Relaxed structures: PbSnSe2

Films of PbSnSe2 with (100) faces were cut to different thicknesses. Each has the bulk's composition, and bare surfaces. Indices refer to the conventional cell of the ordered crystal (P4/nmm). On the cubic axes of the simpler crystal in which Sn and Pb aren't told apart, (100) is of the type {110}. The in-plane lattice was held at the bulk's, and all atoms relaxed.

PbSnSe2 (P4/nmm), relaxed in PBE (VASP):
{"group": "P4/nmm", "origin": 2, "cell": {"a": 4.335, "c": 12.329}, "sites": [["Pb", "2c", 0.25, 0.25, 0.1236], ["Se", "2c", 0.25, 0.25, 0.3813], ["Se", "2c", 0.25, 0.25, 0.8734], ["Sn", "2c", 0.25, 0.25, 0.6208]]}

The (100) surface of PbSnSe2 (P4/nmm), 4.3 Å film, relaxed in PBE (VASP):
8
Lattice="4.3351 0 0 0 12.3291 0 0 0 15.1676" pbc="T T F"
Pb 0 1.546 6.611
Sn 0 7.701 6.573
Se 0 10.753 6.715
Se 0 4.656 6.834
Se 2.168 7.673 8.333
Se 2.168 1.576 8.453
Sn 2.168 4.628 8.594
Pb 2.168 10.783 8.556

The (100) surface of PbSnSe2 (P4/nmm), 6.5 Å film, relaxed in PBE (VASP):
12
Lattice="4.3351 0 0 0 12.3291 0 0 0 17.3351" pbc="T T F"
Se 0 10.983 6.545
Pb 0 1.298 6.58
Se 0 4.874 6.651
Sn 0 7.441 6.651
Se 2.168 1.627 8.668
Sn 2.168 4.658 8.668
Se 2.168 7.697 8.668
Pb 2.168 10.79 8.668
Se 0 4.874 10.685
Sn 0 7.441 10.684
Pb 0 1.298 10.755
Se 0 10.983 10.79

The (100) surface of PbSnSe2 (P4/nmm), 8.7 Å film, relaxed in PBE (VASP):
16
Lattice="4.3351 0 0 0 12.3291 0 0 0 19.5027" pbc="T T F"
Pb 0 1.448 6.471
Sn 0 7.612 6.508
Se 0 10.827 6.513
Se 0 4.723 6.669
Se 2.168 1.64 8.339
Se 2.168 7.729 8.292
Pb 2.168 10.784 8.405
Sn 2.168 4.636 8.458
Sn 0 7.693 11.045
Pb 0 1.545 11.098
Se 0 4.6 11.21
Se 0 10.689 11.164
Se 2.168 7.607 12.834
Se 2.168 1.502 12.989
Sn 2.168 4.717 12.994
Pb 2.168 10.881 13.032
